Relaxed structures: Nb3Si2

In Nb3Si2, a fraction x of the Nb atoms was replaced by Ta. Every composition used one cell of 10 atoms with 6 of these sites, and the atoms and the lattice relaxed.

Nb3Si2 (P4/mbm), relaxed in optB88-vdW (VASP):
{"group": "P4/mbm", "cell": {"a": 6.753, "c": 3.521}, "sites": [["Nb", "2a", 0, 0, 0], ["Nb", "4h", 0.1713, 0.6713, 0.5], ["Si", "4g", 0.128, 0.372, 0]]}

TaNb5Si4 (P4/m), relaxed in PBEsol (our DFT code):
{"group": "P4/m", "cell": {"a": 6.696, "c": 3.473}, "sites": [["Nb", "1c", 0.5, 0.5, 0], ["Nb", "4k", 0.1699, 0.6723, 0.5], ["Si", "4j", 0.1286, 0.3728, 0], ["Ta", "1a", 0, 0, 0]]}

TaNb5Si4 (P4/m), relaxed in optB88-vdW (VASP):
{"group": "P4/m", "cell": {"a": 6.747, "c": 3.52}, "sites": [["Nb", "1c", 0.5, 0.5, 0], ["Nb", "4k", 0.1702, 0.6726, 0.5], ["Si", "4j", 0.1288, 0.3727, 0], ["Ta", "1a", 0, 0, 0]]}

TaNb5Si4 (P4/m), relaxed in r2SCAN+D3(BJ) (our DFT code):
{"group": "P4/m", "cell": {"a": 6.69, "c": 3.483}, "sites": [["Nb", "1c", 0.5, 0.5, 0], ["Nb", "4k", 0.1706, 0.6729, 0.5], ["Si", "4j", 0.1278, 0.3732, 0], ["Ta", "1a", 0, 0, 0]]}

TaNb5Si4 (P4/m), relaxed in HSE06 (our DFT code):
{"group": "P4/m", "cell": {"a": 6.693, "c": 3.497}, "sites": [["Nb", "1c", 0.5, 0.5, 0], ["Nb", "4k", 0.1709, 0.6726, 0.5], ["Si", "4j", 0.1284, 0.3727, 0], ["Ta", "1a", 0, 0, 0]]}

Ta2NbSi2 (P4/mbm), relaxed in optB88-vdW (VASP):
{"group": "P4/mbm", "cell": {"a": 6.733, "c": 3.525}, "sites": [["Nb", "2a", 0, 0, 0], ["Si", "4g", 0.1287, 0.3713, 0], ["Ta", "4h", 0.1698, 0.6698, 0.5]]}

Ta2NbSi2 (P4/mbm), relaxed in r2SCAN+D3(BJ) (our DFT code):
{"group": "P4/mbm", "cell": {"a": 6.671, "c": 3.483}, "sites": [["Nb", "2a", 0, 0, 0], ["Si", "4g", 0.1276, 0.3724, 0], ["Ta", "4h", 0.1704, 0.6704, 0.5]]}

Ta2NbSi2 (P4/mbm), relaxed in rMS-RPBEl (VASP):
{"group": "P4/mbm", "cell": {"a": 6.706, "c": 3.494}, "sites": [["Nb", "2a", 0, 0, 0], ["Si", "4g", 0.1284, 0.3716, 0], ["Ta", "4h", 0.1697, 0.6697, 0.5]]}

Ta5NbSi4 (P4/m), relaxed in optB88-vdW (VASP):
{"group": "P4/m", "cell": {"a": 6.728, "c": 3.524}, "sites": [["Nb", "1a", 0, 0, 0], ["Si", "4j", 0.128, 0.3705, 0], ["Ta", "1c", 0.5, 0.5, 0], ["Ta", "4k", 0.1712, 0.6687, 0.5]]}

Ta5NbSi4 (P4/m), relaxed in r2SCAN+D3(BJ) (our DFT code):
{"group": "P4/m", "cell": {"a": 6.663, "c": 3.482}, "sites": [["Nb", "1a", 0, 0, 0], ["Si", "4j", 0.1272, 0.3716, 0], ["Ta", "1c", 0.5, 0.5, 0], ["Ta", "4k", 0.1716, 0.6692, 0.5]]}

Ta5NbSi4 (P4/m), relaxed in HSE06 (our DFT code):
{"group": "P4/m", "cell": {"a": 6.671, "c": 3.51}, "sites": [["Nb", "1a", 0, 0, 0], ["Si", "4j", 0.1278, 0.3711, 0], ["Ta", "1c", 0.5, 0.5, 0], ["Ta", "4k", 0.1713, 0.6696, 0.5]]}

Ta3Si2 (P4/mbm), relaxed in optB88-vdW (VASP):
{"group": "P4/mbm", "cell": {"a": 6.721, "c": 3.523}, "sites": [["Si", "4g", 0.1289, 0.3711, 0], ["Ta", "2a", 0, 0, 0], ["Ta", "4h", 0.17, 0.67, 0.5]]}

Ta3Si2 (P4/mbm), relaxed in r2SCAN+D3(BJ) (our DFT code):
{"group": "P4/mbm", "cell": {"a": 6.654, "c": 3.481}, "sites": [["Si", "4g", 0.128, 0.372, 0], ["Ta", "2a", 0, 0, 0], ["Ta", "4h", 0.1705, 0.6705, 0.5]]}

Ta3Si2 (P4/mbm), relaxed in rMS-RPBEl (VASP):
{"group": "P4/mbm", "cell": {"a": 6.687, "c": 3.491}, "sites": [["Si", "4g", 0.1286, 0.3714, 0], ["Ta", "2a", 0, 0, 0], ["Ta", "4h", 0.1699, 0.6699, 0.5]]}
